Relaxed structures: Fe2Rh6B

Films of Fe2Rh6B with (111) faces were cut to different thicknesses. Each has the bulk's composition, and bare surfaces. Indices refer to the conventional cell of the ordered crystal (Fm-3m). The in-plane lattice was held at the bulk's, and all atoms relaxed.

Fe2Rh6B (Fm-3m), spin-polarized, relaxed in r2SCAN:
{"group": "Fm-3m", "cell": {"a": 7.785}, "sites": [["B", "4a", 0, 0, 0], ["Fe", "8c", 0.25, 0.25, 0.25], ["Rh", "24e", 0, 0, 0.2586]]}

The (111) surface of Fe2Rh6B (Fm-3m), 4.5 Å film, spin-polarized, relaxed in PBEsol:
9
Lattice="5.467 0 0 -2.7335 4.7345 0 0 0 15.3146" pbc="T T F"
Rh -1.283 2.416 6.553
Rh 1.283 2.416 6.553
Rh 0 4.637 6.553
Fe 0 0 6.66
B 2.733 1.578 7.657
Fe 0 3.156 8.654
Rh 1.283 0.741 8.762
Rh 4.184 0.741 8.762
Rh 2.733 3.253 8.762

The (111) surface of Fe2Rh6B (Fm-3m), 4.5 Å film, spin-polarized, relaxed in r2SCAN:
9
Lattice="5.5048 0 0 -2.7524 4.7673 0 0 0 15.3146" pbc="T T F"
Rh -1.305 2.425 6.533
Rh 1.305 2.425 6.533
Rh 0 4.685 6.533
Fe 0 0 6.7
B 2.752 1.589 7.657
Fe 0 3.178 8.615
Rh 1.305 0.754 8.781
Rh 4.2 0.754 8.781
Rh 2.752 3.26 8.781

The (111) surface of Fe2Rh6B (Fm-3m), 8.9 Å film, spin-polarized, relaxed in PBEsol:
18
Lattice="5.467 0 0 -2.7335 4.7345 0 0 0 19.7783" pbc="T T F"
Rh -1.286 2.414 6.558
Rh 1.286 2.414 6.558
Rh 0 4.642 6.558
Fe 0 0 6.675
B 2.733 1.578 7.626
Fe 0 3.156 8.694
Rh 1.323 0.764 8.836
Rh 4.144 0.764 8.836
Rh 2.733 3.207 8.836
Rh 0 1.528 10.943
Rh -1.411 3.971 10.943
Rh 1.411 3.971 10.943
Fe 2.733 1.578 11.084
B 0 3.156 12.152
Fe 0 0 13.104
Rh 2.733 0.093 13.221
Rh 1.447 2.321 13.221
Rh 4.02 2.321 13.221

The (111) surface of Fe2Rh6B (Fm-3m), 8.9 Å film, spin-polarized, relaxed in r2SCAN:
18
Lattice="5.5048 0 0 -2.7524 4.7673 0 0 0 19.7783" pbc="T T F"
Rh -1.3 2.428 6.541
Rh 1.3 2.428 6.541
Rh 0 4.679 6.541
Fe 0 0 6.655
B 2.752 1.589 7.615
Fe 0 3.178 8.686
Rh 1.332 0.769 8.827
Rh 4.173 0.769 8.827
Rh 2.752 3.229 8.827
Rh 0 1.538 10.951
Rh -1.42 3.998 10.951
Rh 1.42 3.998 10.951
Fe 2.752 1.589 11.092
B 0 3.178 12.163
Fe 0 0 13.123
Rh 2.752 0.088 13.237
Rh 1.452 2.34 13.237
Rh 4.052 2.34 13.237

The (111) surface of Fe2Rh6B (Fm-3m), 13.4 Å film, spin-polarized, relaxed in PBEsol:
27
Lattice="5.467 0 0 -2.7335 4.7345 0 0 0 24.242" pbc="T T F"
Rh -1.283 2.416 6.552
Rh 1.283 2.416 6.552
Rh 0 4.638 6.552
Fe 0 0 6.667
B 2.733 1.578 7.614
Fe 0 3.156 8.709
Rh 1.325 0.765 8.829
Rh 4.142 0.765 8.829
Rh 2.733 3.204 8.829
Rh 0 1.522 10.96
Fe 2.733 1.578 11.035
Rh -1.415 3.973 10.96
Rh 1.415 3.973 10.96
B 0 3.156 12.121
Fe 0 0 13.207
Rh 2.733 0.056 13.282
Rh 1.415 2.339 13.282
Rh 4.052 2.339 13.282
Rh 1.408 0.813 15.413
Rh 4.059 0.813 15.413
Rh 2.733 3.108 15.413
Fe 0 3.156 15.533
B 0 0 16.628
Fe 2.733 1.578 17.575
Rh 0 1.675 17.69
Rh -1.283 3.897 17.69
Rh 1.283 3.897 17.69

The (111) surface of Fe2Rh6B (Fm-3m), 13.4 Å film, spin-polarized, relaxed in r2SCAN:
27
Lattice="5.5048 0 0 -2.7524 4.7673 0 0 0 24.242" pbc="T T F"
Rh -1.298 2.429 6.515
Rh 1.298 2.429 6.515
Rh 0 4.677 6.515
Fe 0 0 6.64
B 2.752 1.589 7.588
Fe 0 3.178 8.684
Rh 1.335 0.771 8.803
Rh 4.17 0.771 8.803
Rh 2.752 3.226 8.803
Rh 0 1.534 10.957
Fe 2.752 1.589 11.024
Rh -1.424 4 10.957
Rh 1.424 4 10.957
B 0 3.178 12.121
Fe 0 0 13.218
Rh 2.752 0.055 13.285
Rh 1.424 2.356 13.285
Rh 4.081 2.356 13.285
Rh 1.417 0.818 15.439
Rh 4.088 0.818 15.439
Rh 2.752 3.131 15.439
Fe 0 3.178 15.558
B 0 0 16.654
Fe 2.752 1.589 17.602
Rh 0 1.679 17.727
Rh -1.298 3.928 17.727
Rh 1.298 3.928 17.727

The (111) surface of Fe2Rh6B (Fm-3m), 17.9 Å film, spin-polarized, relaxed in PBEsol:
36
Lattice="5.467 0 0 -2.7335 4.7345 0 0 0 28.7056" pbc="T T F"
Rh -1.284 2.415 6.554
Rh 1.284 2.415 6.554
Rh 0 4.639 6.554
Fe 0 0 6.668
B 2.733 1.578 7.618
Fe 0 3.156 8.706
Rh 1.325 0.765 8.834
Rh 4.142 0.765 8.834
Rh 2.733 3.205 8.834
Rh 0 1.519 10.96
Fe 2.733 1.578 11.03
Rh -1.418 3.975 10.96
Rh 1.418 3.975 10.96
B 0 3.156 12.114
Fe 0 0 13.226
Rh 2.733 0.056 13.277
Rh 1.415 2.339 13.277
Rh 4.052 2.339 13.277
Rh 1.415 0.817 15.429
Rh 4.052 0.817 15.429
Rh 2.733 3.1 15.429
Fe 0 3.156 15.48
B 0 0 16.591
Rh 0 1.637 17.745
Fe 2.733 1.578 17.676
Rh -1.315 3.916 17.745
Rh 1.315 3.916 17.745
Rh -1.325 2.392 19.872
Rh 1.325 2.392 19.872
Rh 0 4.686 19.872
Fe 0 0 19.999
B 2.733 1.578 21.088
Fe 0 3.156 22.037
Rh 1.284 0.741 22.151
Rh 4.183 0.741 22.151
Rh 2.733 3.252 22.151

The (111) surface of Fe2Rh6B (Fm-3m), 17.9 Å film, spin-polarized, relaxed in r2SCAN:
36
Lattice="5.5048 0 0 -2.7524 4.7673 0 0 0 28.7056" pbc="T T F"
Rh -1.298 2.429 6.497
Rh 1.298 2.429 6.497
Rh 0 4.677 6.497
Fe 0 0 6.621
B 2.752 1.589 7.57
Fe 0 3.178 8.667
Rh 1.335 0.771 8.786
Rh 4.17 0.771 8.786
Rh 2.752 3.226 8.786
Rh 0 1.533 10.943
Rh -1.425 4.001 10.943
Rh 1.425 4.001 10.943
Fe 2.752 1.589 10.998
B 0 3.178 12.102
Fe 0 0 13.215
Rh 2.752 0.053 13.27
Rh 1.422 2.357 13.27
Rh 4.083 2.357 13.27
Rh 1.422 0.821 15.436
Rh 4.083 0.821 15.436
Rh 2.752 3.125 15.436
Fe 0 3.178 15.491
B 0 0 16.604
Fe 2.752 1.589 17.708
Rh 0 1.645 17.763
Rh -1.328 3.945 17.763
Rh 1.328 3.945 17.763
Rh -1.335 2.408 19.92
Rh 1.335 2.408 19.92
Rh 0 4.72 19.92
Fe 0 0 20.039
B 2.752 1.589 21.136
Fe 0 3.178 22.084
Rh 1.298 0.749 22.209
Rh 4.207 0.749 22.209
Rh 2.752 3.269 22.209
